Computed properties of YTaO4 (P21)

The starting structure is that of HfO2 (P2_1/c), with Hf replaced by equal parts of Y and Ta in one ordered arrangement.

How was it computed?
PBEsol: plane-wave DFT (our DFT code), gave the structure
HSE06: hybrid DFT (our DFT code), at the PBEsol geometry
MACE-MPA-0: machine-learned potential, relaxed for itself

Computing times, on virtual CPUs of a shared Intel Xeon (Granite Rapids) server
Method | k-points | One run
PBEsol (our DFT code) | 5×5×5 | 87 s on 1 CPU
MS2 (VASP) | 5×5×5 | not given
HSE06 (our DFT code) | 3×3×3 | 3.7 min on 1 CPU
MACE-MPA-0 | n/a | under 1 s on 1 CPU
One run is the wall time to compute the 12-atom cell from scratch, at fixed geometry with those k-points, plus any analysis of its bands, orbitals and charges, which differs between methods.

The HSE06 k-mesh misses a band edge, which was reached by a step of 0.13 eV along the PBEsol bands.

What does the calculation predict?
Property | PBEsol | HSE06 | MACE-MPA-0
Band gap (eV) | 3.12 | 4.70 | n/a
Formation energy (eV/atom) | −3.278 | n/a | −3.346
Volume per atom (Å³) | 11.71 | n/a | 12.30
Bulk modulus (GPa) | 166 | n/a | 157
Harmonic-mean electron mass (m_e) | 1.393 | n/a | n/a

In PBEsol the gap is indirect; the valence edge is mainly O p; the conduction edge is mainly Ta d.

What has been measured?
A sample of this composition has been made, with a cell that fits P2/c (Lepple et al., 2020).

What is known of its stability?
At 0 K, PBEsol finds no imaginary vibration at the zone centre.

Where are the atoms?
The crystal is monoclinic (P21). Its primitive cell in POSCAR format:
YTaO4
1.0
5.1329 0 0.0845
0 5.1757 0
-0.7961 0 5.2773
O Y Ta
8 2 2
Direct
0.4709 0.7554 0.7676
0.5291 0.2554 0.2324
0.5592 0.2794 0.792
0.4408 0.7794 0.208
0.043 0.3185 0.0599
0.957 0.8185 0.9401
0.8691 0.6107 0.399
0.1309 0.1107 0.601
0.2723 0.483 0.464
0.7277 0.983 0.536
0.7192 0.5531 0.0424
0.2808 0.0531 0.9576